Relaxed structures from a DFT study of Ti on Ga's site in GaN (P63mc)

They can include metastable forms and reference structures, such as a clean host or a free molecule. Learned potentials proposed many of the starting structures, and made any amorphous part.

A periodic cell (Ga35N36Ti, charge +1), relaxed in r2SCAN:
72
Lattice="9.5516 0 0 4.7758 8.2719 0 0 0 10.3689" pbc="T T T"
Ga 3.217 1.857 0.011
Ga 6.348 1.854 0.01
Ga 4.785 4.599 0.004
Ga 7.945 4.614 0.009
Ga 11.177 4.612 0.01
Ga 6.38 7.327 0.009
Ga 12.74 7.324 0.011
Ga 9.559 7.355 0.006
N 9.553 1.836 1.911
N 3.189 1.838 1.954
N 6.369 1.838 1.954
N 4.78 4.594 1.953
N 7.962 4.596 1.952
N 11.15 4.595 1.954
N 6.372 7.349 1.952
N 12.739 7.348 1.954
N 9.556 7.351 1.954
Ga 1.617 0.906 2.598
Ga 4.779 0.914 2.6
Ga 7.939 0.904 2.6
Ga 3.191 3.677 2.6
Ga 6.368 3.678 2.599
Ga 9.555 3.7 2.598
Ga 4.78 6.428 2.599
Ga 7.967 6.434 2.6
Ga 11.143 6.434 2.6
N 1.595 0.923 4.542
N 4.782 0.921 4.548
N 7.968 0.922 4.543
N 3.192 3.679 4.548
N 6.374 3.679 4.548
N 9.558 3.676 4.542
N 4.783 6.436 4.547
N 7.966 6.436 4.548
N 11.15 6.436 4.548
Ga 3.193 1.843 5.181
Ga 6.371 1.843 5.182
Ga 9.557 1.841 5.181
Ga 4.783 4.598 5.186
Ga 7.963 4.599 5.182
Ga 11.153 4.599 5.181
Ga 6.373 7.352 5.183
Ga 9.558 7.355 5.185
Ga 12.742 7.351 5.182
N 3.188 1.838 7.138
N 6.369 1.838 7.139
N 9.554 1.835 7.144
N 4.78 4.595 7.138
N 7.963 4.595 7.14
N 11.148 4.594 7.138
N 12.739 7.349 7.139
N 6.372 7.351 7.14
N 9.555 7.351 7.138
Ga 1.604 0.915 7.745
Ga 7.952 0.912 7.742
Ga 9.556 3.684 7.744
Ga 4.778 0.915 7.768
Ga 3.191 3.677 7.771
Ga 6.369 3.677 7.771
Ga 4.78 6.43 7.771
Ga 7.966 6.434 7.769
Ga 11.144 6.433 7.768
N 1.602 0.93 9.733
N 4.783 0.918 9.726
N 7.962 0.919 9.733
N 3.196 3.681 9.726
N 6.377 3.679 9.726
N 9.567 3.675 9.732
N 4.785 6.438 9.727
N 7.971 6.437 9.725
N 11.148 6.436 9.726
Ti 9.554 1.837 10.342

A periodic cell (Ga35N36Ti, atomic moments summing to 0.9 μB), relaxed in r2SCAN:
72
Lattice="9.5516 0 0 4.7758 8.2719 0 0 0 10.3689" pbc="T T T"
Ga 3.206 1.844 0.005
Ga 6.352 1.841 0.007
Ga 11.158 4.607 0.004
Ga 12.729 7.337 0.007
N 4.78 4.593 1.95
N 7.964 4.591 1.95
N 6.372 7.35 1.949
N 3.181 1.835 1.959
N 6.363 1.835 1.96
N 9.539 1.823 1.984
N 11.141 4.586 1.958
N 12.733 7.345 1.96
N 9.554 7.351 1.951
Ga 1.582 0.915 2.596
Ga 4.772 0.916 2.595
Ga 7.954 0.912 2.609
Ga 3.187 3.674 2.591
Ga 6.371 3.675 2.591
Ga 9.547 3.659 2.595
Ga 4.779 6.432 2.589
Ga 7.963 6.43 2.586
Ga 11.141 6.425 2.592
N 4.783 0.919 4.545
N 3.195 3.682 4.541
N 6.375 3.68 4.543
N 4.783 6.436 4.541
N 7.968 6.437 4.539
N 11.15 6.438 4.543
N 1.602 0.921 4.555
N 7.962 0.919 4.561
N 9.56 3.68 4.556
Ga 3.195 1.845 5.181
Ga 6.37 1.844 5.186
Ga 9.558 1.84 5.191
Ga 4.784 4.6 5.185
Ga 7.965 4.601 5.181
Ga 11.156 4.6 5.181
Ga 6.376 7.353 5.181
Ga 9.558 7.355 5.187
Ga 12.743 7.351 5.186
N 3.198 1.845 7.128
N 6.368 1.841 7.136
N 4.783 4.598 7.138
N 7.959 4.599 7.13
N 11.159 4.599 7.128
N 6.373 7.346 7.13
N 12.74 7.347 7.136
N 9.557 7.353 7.139
N 9.555 1.836 7.16
Ga 1.619 0.911 7.761
Ga 4.78 0.92 7.779
Ga 7.947 0.909 7.771
Ga 3.192 3.678 7.778
Ga 6.374 3.678 7.777
Ga 9.559 3.699 7.761
Ga 4.782 6.436 7.777
Ga 7.965 6.433 7.776
Ga 11.148 6.432 7.779
N 1.666 0.915 9.699
N 4.781 0.923 9.73
N 7.89 0.881 9.725
N 3.202 3.687 9.733
N 6.384 3.681 9.733
N 9.582 3.738 9.694
N 4.788 6.448 9.732
N 7.968 6.436 9.727
N 11.15 6.433 9.73
Ti 9.534 1.821 10.308
Ga 4.792 4.606 10.367
Ga 7.979 4.606 10.365
Ga 6.389 7.362 10.365
Ga 9.558 7.356 10.365

A periodic cell (Ga69N70Ti, charge +1), relaxed in r2SCAN:
140
Lattice="9.5516 5.5146 -5.1844 3.1839 11.0292 5.1844 11.1435 -2.7573 5.1844" pbc="T T T"
N 9.552 7.354 -3.279
N 7.959 4.595 -3.234
N 11.145 4.596 -3.237
Ga 6.362 3.672 -2.59
Ga 9.552 3.672 -2.591
Ga 7.939 6.423 -2.59
Ga 11.166 6.423 -2.591
N 7.963 6.435 -0.65
N 11.141 6.435 -0.651
N 9.552 9.187 -0.651
N 1.588 0.925 -0.636
N 6.368 3.676 -0.641
N 9.552 3.675 -0.642
N 12.737 3.676 -0.641
N 15.918 3.674 -0.639
N 14.327 6.433 -0.638
N 12.737 9.191 -0.639
N 11.144 11.947 -0.638
Ga 3.216 1.85 0.006
Ga 6.372 1.839 0
Ga 9.55 1.837 -0.007
Ga 12.737 1.838 -0.007
Ga 4.783 4.599 0.002
Ga 7.96 4.594 -0.004
Ga 11.144 4.594 -0.005
Ga 14.323 4.597 0.002
Ga 17.482 4.607 0.005
Ga 6.366 7.354 -0.004
Ga 9.552 7.353 -0.004
Ga 12.735 7.354 0.001
Ga 15.915 7.358 0.002
Ga 7.959 10.11 -0.005
Ga 11.145 10.108 0.001
Ga 14.33 10.111 0.002
Ga 12.737 12.861 0.002
N 7.959 4.597 1.947
N 11.143 4.597 1.947
N 6.368 7.352 1.947
N 9.552 7.353 1.945
N 19.104 7.353 1.948
N 7.961 10.109 1.947
N 4.777 -0.918 1.953
N 3.186 1.84 1.951
N 6.368 1.839 1.952
N 9.551 1.84 1.953
N 12.736 1.84 1.953
N 15.918 1.837 1.954
N 1.595 4.597 1.951
N 4.776 4.596 1.953
N 14.327 4.595 1.954
N 17.509 4.596 1.95
N 12.734 7.352 1.952
N 15.919 7.353 1.954
N 11.142 10.109 1.952
N 14.327 10.11 1.955
N 17.512 10.111 1.952
N 9.551 12.867 1.954
N 12.735 12.868 1.953
N 15.92 12.868 1.952
Ga 4.782 0.918 2.597
Ga 7.957 0.922 2.587
Ga 11.144 0.931 2.561
Ga 14.328 0.919 2.588
Ga 3.19 3.68 2.599
Ga 6.369 3.678 2.592
Ga 9.551 3.683 2.585
Ga 12.733 3.681 2.588
Ga 15.912 3.674 2.594
Ga 4.778 6.434 2.592
Ga 7.961 6.434 2.587
Ga 11.142 6.434 2.59
Ga 14.325 6.435 2.591
Ga 17.507 6.437 2.594
Ga 20.697 6.459 2.594
Ga 6.373 9.187 2.585
Ga 9.552 9.189 2.59
Ga 12.735 9.191 2.591
Ga 15.919 9.192 2.591
Ga 19.104 9.198 2.592
Ga 7.963 11.944 2.588
Ga 11.143 11.946 2.591
Ga 14.328 11.948 2.591
Ga 17.513 11.949 2.59
Ga 15.925 14.703 2.592
N 9.557 -1.836 4.549
N 7.961 0.919 4.542
N 11.147 0.912 4.548
N 14.329 0.919 4.543
N 6.37 3.676 4.544
N 9.555 3.679 4.54
N 12.735 3.678 4.542
N 15.92 3.675 4.544
N 4.778 6.434 4.544
N 7.963 6.434 4.541
N 11.145 6.433 4.544
N 14.327 6.432 4.545
N 17.512 6.433 4.542
N 3.185 9.191 4.542
N 6.372 9.191 4.54
N 9.552 9.19 4.544
N 12.735 9.189 4.548
N 15.919 9.191 4.548
N 19.105 9.191 4.543
N 7.961 11.945 4.543
N 11.143 11.947 4.545
N 14.328 11.947 4.547
N 17.513 11.948 4.545
N 20.693 11.947 4.545
Ti 11.144 -0.92 5.157
Ga 9.529 1.859 5.186
Ga 12.762 1.859 5.19
Ga 7.958 4.6 5.183
Ga 11.145 4.6 5.185
Ga 14.33 4.598 5.184
Ga 6.372 7.348 5.183
Ga 9.553 7.353 5.183
Ga 12.735 7.35 5.18
Ga 15.918 7.351 5.178
Ga 4.784 10.079 5.186
Ga 7.965 10.108 5.186
Ga 11.141 10.11 5.18
Ga 14.326 10.109 5.176
Ga 17.513 10.11 5.178
Ga 20.695 10.105 5.187
Ga 22.282 12.836 5.189
Ga 19.1 12.865 5.187
N 11.145 4.596 7.137
N 14.328 4.596 7.137
N 9.552 7.353 7.137
N 12.735 7.351 7.14
N 15.92 7.351 7.138
N 11.141 10.111 7.14
N 14.327 10.11 7.147
N 17.513 10.11 7.138
Ga 12.726 9.186 7.745
Ga 15.929 9.185 7.745
Ga 12.737 3.683 7.781
Ga 11.139 6.432 7.776
Ga 14.328 6.431 7.772
Ga 9.548 9.188 7.776

A periodic cell (Ga69N70Ti, atomic moments summing to 0.9 μB), relaxed in r2SCAN:
140
Lattice="9.5516 5.5146 -5.1844 3.1839 11.0292 5.1844 11.1435 -2.7573 5.1844" pbc="T T T"
N 7.953 4.59 -3.227
N 11.143 4.596 -3.234
N 9.541 7.346 -3.211
Ga 6.363 3.672 -2.586
Ga 9.55 3.678 -2.593
Ga 7.953 6.431 -2.581
Ga 11.136 6.434 -2.589
N 1.662 0.904 -0.661
N 6.366 3.676 -0.634
N 9.55 3.679 -0.64
N 12.726 3.677 -0.645
N 15.892 3.672 -0.636
N 7.955 6.432 -0.632
N 11.148 6.434 -0.634
N 14.329 6.434 -0.631
N 9.555 9.194 -0.634
N 12.737 9.192 -0.632
N 11.146 11.948 -0.632
Ga 3.218 1.838 0.006
Ga 6.38 1.84 0.007
Ga 9.549 1.841 -0.006
Ga 12.74 1.841 -0.01
Ga 4.776 4.597 0.006
Ga 7.957 4.595 0
Ga 11.14 4.598 -0.002
Ga 14.31 4.596 0.004
Ga 17.472 4.593 0.006
Ga 6.365 7.353 0
Ga 9.552 7.353 -0.007
Ga 12.736 7.354 0.006
Ga 15.921 7.357 0.005
Ga 7.96 10.107 -0.003
Ga 11.145 10.109 0.005
Ga 14.328 10.11 0.006
Ga 12.74 12.865 0.006
N 9.545 1.843 1.945
N 12.744 1.844 1.94
N 9.552 7.354 1.948
N 19.103 7.351 1.95
N 4.776 -0.917 1.953
N 3.184 1.839 1.959
N 6.366 1.84 1.96
N 15.918 1.839 1.956
N 1.592 4.596 1.958
N 4.774 4.596 1.959
N 7.958 4.596 1.952
N 11.143 4.596 1.951
N 14.324 4.599 1.956
N 17.503 4.594 1.958
N 6.367 7.352 1.952
N 12.735 7.356 1.959
N 15.919 7.357 1.958
N 7.959 10.111 1.951
N 11.145 10.11 1.959
N 14.328 10.111 1.959
N 17.512 10.11 1.954
N 9.552 12.865 1.955
N 12.738 12.867 1.958
N 15.92 12.868 1.954
Ga 4.774 0.919 2.6
Ga 7.959 0.921 2.595
Ga 11.146 0.947 2.581
Ga 14.327 0.92 2.593
Ga 3.182 3.676 2.6
Ga 6.368 3.679 2.597
Ga 9.55 3.68 2.59
Ga 12.734 3.679 2.593
Ga 15.912 3.676 2.598
Ga 4.778 6.434 2.597
Ga 7.96 6.435 2.588
Ga 11.142 6.435 2.591
Ga 14.327 6.436 2.595
Ga 17.51 6.433 2.592
Ga 20.692 6.427 2.595
Ga 6.37 9.189 2.59
Ga 9.55 9.191 2.591
Ga 12.738 9.194 2.601
Ga 15.919 9.194 2.598
Ga 19.106 9.19 2.588
Ga 7.961 11.948 2.593
Ga 11.145 11.949 2.595
Ga 14.329 11.948 2.598
Ga 17.514 11.95 2.588
Ga 15.919 14.708 2.588
N 9.475 -1.881 4.546
N 7.963 0.918 4.549
N 14.332 0.92 4.547
N 11.165 0.986 4.521
N 6.369 3.678 4.549
N 9.549 3.688 4.542
N 12.747 3.699 4.545
N 4.779 6.432 4.549
N 7.963 6.434 4.542
N 11.145 6.436 4.544
N 14.328 6.438 4.547
N 17.512 6.432 4.544
N 6.378 9.182 4.543
N 9.554 9.19 4.545
N 19.1 9.182 4.539
N 7.986 11.946 4.545
N 11.148 11.946 4.546
N 17.511 11.947 4.538
N 20.679 11.927 4.549
N 15.918 3.676 4.55
N 3.186 9.193 4.55
N 12.737 9.192 4.556
N 15.918 9.192 4.554
N 14.328 11.946 4.553
Ti 11.124 -0.932 5.117
Ga 9.554 1.855 5.182
Ga 12.751 1.867 5.189
Ga 7.959 4.6 5.186
Ga 11.146 4.599 5.184
Ga 14.335 4.605 5.192
Ga 6.372 7.349 5.186
Ga 9.553 7.354 5.184
Ga 12.735 7.351 5.186
Ga 15.921 7.35 5.179
Ga 4.793 10.102 5.183
Ga 7.964 10.111 5.185
Ga 11.141 10.111 5.186
Ga 14.327 10.111 5.199
Ga 17.517 10.112 5.175
Ga 20.688 10.095 5.188
Ga 22.266 12.836 5.19
Ga 19.096 12.863 5.187
N 11.145 4.595 7.136
N 14.328 4.595 7.145
N 12.733 7.347 7.139
N 15.919 7.346 7.131
N 9.554 7.355 7.137
N 11.137 10.112 7.139
N 17.519 10.114 7.126
N 14.327 10.111 7.166
Ga 12.734 3.676 7.784
Ga 11.139 6.429 7.782
Ga 14.328 6.434 7.78
Ga 9.546 9.191 7.782
Ga 12.717 9.181 7.773
Ga 15.942 9.181 7.766

A periodic cell (Ga35N36Ti, charge +1), relaxed in HSE06:
72
Lattice="9.5516 0 0 4.7758 8.2719 0 0 0 10.3689" pbc="T T T"
Ga 3.209 1.853 0.007
Ga 6.352 1.851 0.008
Ga 4.785 4.599 -0.001
Ga 7.95 4.613 0.007
Ga 11.17 4.608 0.007
Ga 6.379 7.332 0.006
Ga 12.739 7.33 0.008
Ga 9.559 7.355 0.005
N 9.553 1.836 1.896
N 3.186 1.838 1.952
N 6.37 1.838 1.953
N 4.779 4.594 1.95
N 7.962 4.594 1.952
N 11.147 4.593 1.952
N 6.371 7.351 1.95
N 9.555 7.351 1.955
N 12.739 7.35 1.952
Ga 1.614 0.907 2.597
Ga 4.778 0.916 2.598
Ga 7.943 0.906 2.599
Ga 3.191 3.678 2.598
Ga 6.367 3.678 2.599
Ga 9.555 3.696 2.598
Ga 4.78 6.428 2.598
Ga 7.965 6.434 2.598
Ga 11.144 6.433 2.598
N 1.598 0.923 4.541
N 4.784 0.921 4.547
N 7.969 0.923 4.543
N 3.193 3.68 4.546
N 6.377 3.68 4.547
N 9.56 3.676 4.542
N 4.785 6.437 4.547
N 7.969 6.437 4.547
N 11.151 6.436 4.547
Ga 3.194 1.844 5.18
Ga 6.372 1.844 5.181
Ga 9.559 1.841 5.178
Ga 4.784 4.599 5.184
Ga 7.965 4.6 5.183
Ga 11.155 4.599 5.181
Ga 6.375 7.353 5.181
Ga 9.56 7.356 5.186
Ga 12.744 7.351 5.181
N 3.187 1.838 7.138
N 6.369 1.838 7.139
N 9.553 1.835 7.146
N 4.78 4.595 7.138
N 7.964 4.594 7.141
N 11.147 4.593 7.139
N 12.738 7.349 7.138
N 6.372 7.352 7.14
N 9.555 7.352 7.14
Ga 1.605 0.914 7.746
Ga 7.951 0.911 7.745
Ga 9.557 3.684 7.748
Ga 4.778 0.916 7.771
Ga 3.19 3.677 7.772
Ga 6.369 3.677 7.772
Ga 4.78 6.43 7.772
Ga 7.966 6.434 7.772
Ga 11.144 6.433 7.771
N 1.58 0.941 9.738
N 4.781 0.921 9.73
N 7.98 0.93 9.74
N 3.193 3.68 9.729
N 6.38 3.678 9.73
N 9.565 3.651 9.739
N 4.785 6.44 9.729
N 7.969 6.437 9.729
N 11.149 6.434 9.73
Ti 9.551 1.834 10.347

A periodic cell (Ga35N36Ti, net moment 1 μB), relaxed in HSE06:
72
Lattice="9.5516 0 0 4.7758 8.2719 0 0 0 10.3689" pbc="T T T"
Ga 3.207 1.846 0.005
Ga 6.348 1.843 0.006
Ga 11.162 4.608 0.005
Ga 12.731 7.332 0.007
N 4.781 4.594 1.95
N 7.962 4.594 1.949
N 9.554 7.351 1.95
N 3.182 1.837 1.959
N 6.363 1.835 1.958
N 9.542 1.828 1.987
N 11.144 4.589 1.958
N 12.734 7.345 1.959
N 6.371 7.35 1.951
Ga 1.588 0.915 2.599
Ga 4.773 0.915 2.595
Ga 7.951 0.912 2.608
Ga 3.189 3.676 2.591
Ga 6.371 3.675 2.589
Ga 9.547 3.669 2.598
Ga 4.779 6.431 2.59
Ga 7.964 6.432 2.589
Ga 11.141 6.428 2.594
N 4.783 0.92 4.546
N 3.195 3.681 4.543
N 6.376 3.68 4.542
N 4.785 6.438 4.543
N 7.969 6.438 4.542
N 11.151 6.437 4.545
N 1.599 0.923 4.557
N 7.966 0.919 4.56
N 9.562 3.678 4.557
Ga 3.194 1.844 5.179
Ga 6.372 1.843 5.181
Ga 9.558 1.84 5.196
Ga 4.786 4.6 5.181
Ga 7.966 4.6 5.177
Ga 11.156 4.6 5.179
Ga 6.377 7.353 5.18
Ga 9.559 7.355 5.183
Ga 12.743 7.351 5.183
N 3.197 1.844 7.129
N 6.367 1.841 7.134
N 4.783 4.596 7.135
N 7.959 4.598 7.128
N 11.158 4.599 7.129
N 6.373 7.346 7.131
N 12.74 7.346 7.135
N 9.557 7.352 7.137
N 9.553 1.836 7.165
Ga 1.618 0.911 7.759
Ga 4.78 0.919 7.775
Ga 7.945 0.908 7.767
Ga 3.192 3.679 7.776
Ga 6.374 3.677 7.773
Ga 9.56 3.699 7.759
Ga 4.782 6.433 7.774
Ga 7.965 6.433 7.772
Ga 11.148 6.432 7.775
N 1.661 0.912 9.701
N 4.78 0.921 9.728
N 7.9 0.883 9.728
N 3.203 3.686 9.731
N 6.384 3.679 9.728
N 9.58 3.736 9.7
N 4.788 6.444 9.729
N 7.971 6.438 9.724
N 11.149 6.433 9.728
Ti 9.535 1.824 10.311
Ga 4.793 4.604 10.366
Ga 7.972 4.61 10.365
Ga 6.389 7.353 10.367
Ga 9.56 7.355 10.365

A periodic cell (Ga35N36Ti, charge +1), relaxed in DD-RSH-CAM:
72
Lattice="9.5516 0 0 4.7758 8.2719 0 0 0 10.3689" pbc="T T T"
Ga 3.208 1.852 0.006
Ga 6.353 1.85 0.007
Ga 7.951 4.612 0.006
Ga 11.169 4.607 0.006
Ga 6.379 7.333 0.005
Ga 12.739 7.331 0.007
Ga 9.559 7.355 0.005
N 9.553 1.836 1.89
N 3.186 1.838 1.952
N 6.371 1.838 1.953
N 4.779 4.594 1.95
N 7.962 4.593 1.952
N 11.147 4.592 1.952
N 6.37 7.351 1.951
N 9.554 7.351 1.955
N 12.739 7.35 1.953
Ga 1.613 0.908 2.596
Ga 4.778 0.916 2.597
Ga 7.944 0.907 2.598
Ga 3.191 3.678 2.598
Ga 6.367 3.678 2.598
Ga 9.555 3.696 2.597
Ga 4.78 6.428 2.598
Ga 7.965 6.434 2.598
Ga 11.144 6.433 2.597
N 1.598 0.923 4.541
N 4.784 0.922 4.547
N 7.97 0.923 4.543
N 3.193 3.68 4.547
N 6.377 3.68 4.548
N 9.56 3.676 4.543
N 4.785 6.437 4.547
N 7.969 6.437 4.548
N 11.152 6.437 4.547
Ga 3.194 1.844 5.18
Ga 6.372 1.844 5.181
Ga 9.559 1.841 5.178
Ga 4.784 4.598 5.184
Ga 7.965 4.6 5.182
Ga 11.155 4.599 5.181
Ga 6.376 7.353 5.181
Ga 9.56 7.356 5.185
Ga 12.744 7.351 5.18
N 3.187 1.837 7.138
N 6.369 1.837 7.14
N 9.553 1.835 7.147
N 4.78 4.594 7.139
N 7.963 4.593 7.142
N 11.147 4.593 7.139
N 12.738 7.349 7.139
N 6.371 7.352 7.14
N 9.555 7.351 7.14
Ga 1.605 0.914 7.746
Ga 7.951 0.911 7.745
Ga 9.557 3.684 7.748
Ga 4.778 0.916 7.771
Ga 3.19 3.677 7.771
Ga 6.369 3.677 7.772
Ga 4.78 6.431 7.771
Ga 7.965 6.434 7.772
Ga 11.144 6.433 7.771
N 1.571 0.945 9.741
N 4.781 0.921 9.731
N 7.989 0.936 9.742
N 9.564 3.642 9.742
N 3.192 3.68 9.73
N 6.38 3.678 9.731
N 4.785 6.441 9.73
N 7.969 6.437 9.73
N 11.149 6.434 9.73
Ti 9.552 1.835 10.348
Ga 4.785 4.599 10.367

A periodic cell (Ga35N36Ti, net moment 1 μB), relaxed in DD-RSH-CAM:
72
Lattice="9.5516 0 0 4.7758 8.2719 0 0 0 10.3689" pbc="T T T"
Ga 3.207 1.846 0.004
Ga 6.349 1.841 0.004
Ga 11.162 4.608 0.003
Ga 12.73 7.333 0.006
N 4.781 4.594 1.95
N 7.963 4.594 1.949
N 9.554 7.351 1.95
N 3.183 1.837 1.959
N 6.363 1.835 1.958
N 9.542 1.828 1.99
N 11.144 4.589 1.958
N 12.734 7.346 1.959
N 6.371 7.351 1.952
Ga 1.589 0.915 2.6
Ga 4.774 0.915 2.594
Ga 7.951 0.912 2.609
Ga 3.189 3.676 2.59
Ga 6.371 3.675 2.588
Ga 9.548 3.67 2.6
Ga 4.779 6.431 2.589
Ga 7.965 6.432 2.588
Ga 11.141 6.428 2.593
N 4.783 0.92 4.546
N 3.195 3.681 4.543
N 6.376 3.68 4.542
N 4.785 6.438 4.543
N 7.969 6.438 4.542
N 11.151 6.437 4.545
N 1.599 0.923 4.559
N 7.966 0.919 4.562
N 9.562 3.678 4.558
Ga 3.194 1.844 5.179
Ga 6.372 1.843 5.181
Ga 9.557 1.84 5.197
Ga 4.785 4.6 5.18
Ga 7.966 4.6 5.177
Ga 11.156 4.6 5.179
Ga 6.377 7.353 5.18
Ga 9.559 7.355 5.182
Ga 12.743 7.35 5.183
N 3.197 1.844 7.129
N 6.366 1.84 7.133
N 4.783 4.596 7.136
N 7.959 4.598 7.128
N 11.158 4.598 7.129
N 6.373 7.345 7.131
N 12.739 7.346 7.136
N 9.556 7.352 7.137
N 9.552 1.835 7.168
Ga 1.619 0.91 7.759
Ga 4.78 0.918 7.774
Ga 7.943 0.907 7.767
Ga 3.192 3.679 7.775
Ga 6.373 3.677 7.773
Ga 9.559 3.699 7.758
Ga 4.781 6.433 7.774
Ga 7.965 6.433 7.772
Ga 11.147 6.432 7.775
N 1.66 0.912 9.702
N 4.78 0.92 9.727
N 7.904 0.885 9.729
N 3.203 3.686 9.731
N 6.385 3.679 9.729
N 9.58 3.734 9.701
N 4.788 6.445 9.73
N 7.971 6.439 9.724
N 11.15 6.433 9.728
Ti 9.538 1.826 10.315
Ga 4.793 4.604 10.365
Ga 7.972 4.611 10.364
Ga 6.389 7.353 10.366
Ga 9.56 7.355 10.364
